Relaxed structures: Cd3Hg2S4Se

The amount of In in Cd3Hg2S4Se was varied, by putting it in place of one Hg atom (next to 4 S) in cells of 40 and 20 atoms. In each cell the atoms and the lattice relaxed.

In substituting for Hg (next to 4 S) in Cd3Hg2S4Se (R3m), 12.5% In, relaxed in PBE:
{"group": "R3m", "cell": {"a": 8.527, "c": 51.994}, "sites": [["Cd", "3a", 0, 0, 0.6017], ["Cd", "3a", 0, 0, 0.7992], ["Cd", "3a", 0, 0, 0.9991], ["Cd", "9b", 0.1668, 0.3337, 0.9344], ["Cd", "9b", 0.1682, 0.3363, 0.3329], ["Cd", "9b", 0.1682, 0.3363, 0.1316], ["Hg", "3a", 0, 0, 0.2017], ["Hg", "9b", 0.0004, 0.5002, 0.2031], ["Hg", "9b", 0.0078, 0.5039, 0.3981], ["In", "3a", 0, 0, 0.3992], ["S", "3a", 0, 0, 0.3502], ["S", "3a", 0, 0, 0.5524], ["S", "3a", 0, 0, 0.7495], ["S", "3a", 0, 0, 0.9498], ["S", "9b", 0.0014, 0.5007, 0.9505], ["S", "9b", 0.1673, 0.3345, 0.6817], ["S", "9b", 0.1674, 0.3348, 0.8851], ["S", "9b", 0.1699, 0.3397, 0.0813], ["Se", "3a", 0, 0, 0.1491], ["Se", "9b", 0.0006, 0.5003, 0.1506]]}

In substituting for Hg (next to 4 S) in Cd3Hg2S4Se (R3m), 25% In, relaxed in PBE (doubtful):
20
Lattice="-4.2803 0 0 2.1402 -3.7069 0 -2.1402 -1.2356 34.634" pbc="T T T"
Cd -2.14 -3.707 0.091
S -2.14 -3.707 2.626
Cd -2.14 -1.236 3.462
S -2.14 -1.236 6.006
Hg 0 -2.471 6.864
Se 0 -2.471 9.552
Cd -2.14 -3.707 10.526
S -2.14 -3.707 13.086
Hg -2.14 -1.236 13.91
S -2.14 -1.236 16.522
Cd 0 -2.471 17.294
S -4.28 -2.471 19.883
Cd -2.14 -3.707 20.652
S -2.14 -3.707 23.247
Hg -2.14 -1.236 24.015
Se -2.14 -1.236 26.783
Cd -4.28 -2.471 27.704
S -4.28 -2.471 30.369
In -2.14 -3.707 31.239
S -2.14 -3.707 33.851
